Relaxed structures: Ta2V2GeSi

In Ta2V2GeSi, one Ge atom in 4 was replaced by Al, In or Sb. All runs used one cell of 24 atoms, in which the atoms and the lattice relaxed.

Al substituting for Ge in Ta2V2GeSi (P4mm), 1 in 4, relaxed in r2SCAN:
{"group": "I4mm", "cell": {"a": 7.114, "c": 14.097}, "sites": [["Al", "2a", 0, 0, 0.1921], ["Ge", "2a", 0, 0, 0.6928], ["Ge", "4b", 0, 0.5, 0.1924], ["Si", "8c", 0.2499, 0.2499, 0.9497], ["Ta", "2a", 0, 0, 0.0008], ["Ta", "2a", 0, 0, 0.5015], ["Ta", "4b", 0, 0.5, 0.0009], ["Ta", "8c", 0.2491, 0.2491, 0.6364], ["V", "8d", 0, 0.25, 0.3243], ["V", "8d", 0, 0.25, 0.8239]]}

Al substituting for Ge in Ta2V2GeSi (P4mm), 1 in 4, relaxed in PBEsol:
{"group": "I4mm", "cell": {"a": 7.079, "c": 14.027}, "sites": [["Al", "2a", 0, 0, 0.192], ["Ge", "2a", 0, 0, 0.6929], ["Ge", "4b", 0, 0.5, 0.1924], ["Si", "8c", 0.2499, 0.2499, 0.9496], ["Ta", "2a", 0, 0, 0.0004], ["Ta", "2a", 0, 0, 0.5014], ["Ta", "4b", 0, 0.5, 0.0008], ["Ta", "8c", 0.2488, 0.2488, 0.6367], ["V", "8d", 0, 0.2499, 0.3243], ["V", "8d", 0, 0.2501, 0.8238]]}

In substituting for Ge in Ta2V2GeSi (P4mm), 1 in 4, relaxed in r2SCAN:
{"group": "I4mm", "cell": {"a": 7.155, "c": 14.191}, "sites": [["Ge", "2a", 0, 0, 0.6959], ["Ge", "4b", 0, 0.5, 0.1921], ["In", "2a", 0, 0, 0.1896], ["Si", "8c", 0.2498, 0.2498, 0.4497], ["Ta", "2a", 0, 0, 0.5026], ["Ta", "2a", 0, 0, 0.9942], ["Ta", "4b", 0, 0.5, 0.0008], ["Ta", "8c", 0.2413, 0.2413, 0.6344], ["V", "8d", 0, 0.2508, 0.8247], ["V", "8d", 0, 0.2548, 0.3268]]}

In substituting for Ge in Ta2V2GeSi (P4mm), 1 in 4, relaxed in PBEsol:
{"group": "I4mm", "cell": {"a": 7.118, "c": 14.116}, "sites": [["Ge", "2a", 0, 0, 0.6963], ["Ge", "4b", 0, 0.5, 0.1921], ["In", "2a", 0, 0, 0.1894], ["Si", "8c", 0.2498, 0.2498, 0.4497], ["Ta", "2a", 0, 0, 0.5024], ["Ta", "2a", 0, 0, 0.994], ["Ta", "4b", 0, 0.5, 0.0006], ["Ta", "8c", 0.241, 0.241, 0.6349], ["V", "8d", 0, 0.251, 0.8246], ["V", "8d", 0, 0.2548, 0.3266]]}

Sb substituting for Ge in Ta2V2GeSi (P4mm), 1 in 4, relaxed in r2SCAN:
{"group": "I4mm", "cell": {"a": 7.184, "c": 14.108}, "sites": [["Ge", "2a", 0, 0, 0.6968], ["Ge", "4b", 0, 0.5, 0.192], ["Sb", "2a", 0, 0, 0.1896], ["Si", "8c", 0.2495, 0.2495, 0.45], ["Ta", "2a", 0, 0, 0.5019], ["Ta", "2a", 0, 0, 0.993], ["Ta", "4b", 0, 0.5, 0.4995], ["Ta", "8c", 0.2397, 0.2397, 0.6358], ["V", "8d", 0, 0.2505, 0.8247], ["V", "8d", 0, 0.2557, 0.3261]]}

Sb substituting for Ge in Ta2V2GeSi (P4mm), 1 in 4, relaxed in PBEsol:
{"group": "I4mm", "cell": {"a": 7.144, "c": 14.043}, "sites": [["Ge", "2a", 0, 0, 0.6969], ["Ge", "4b", 0, 0.5, 0.1918], ["Sb", "2a", 0, 0, 0.1899], ["Si", "8c", 0.2495, 0.2495, 0.45], ["Ta", "2a", 0, 0, 0.5015], ["Ta", "2a", 0, 0, 0.9932], ["Ta", "4b", 0, 0.5, 0.4994], ["Ta", "8c", 0.2396, 0.2396, 0.6362], ["V", "8d", 0, 0.2504, 0.8246], ["V", "8d", 0, 0.2563, 0.3259]]}
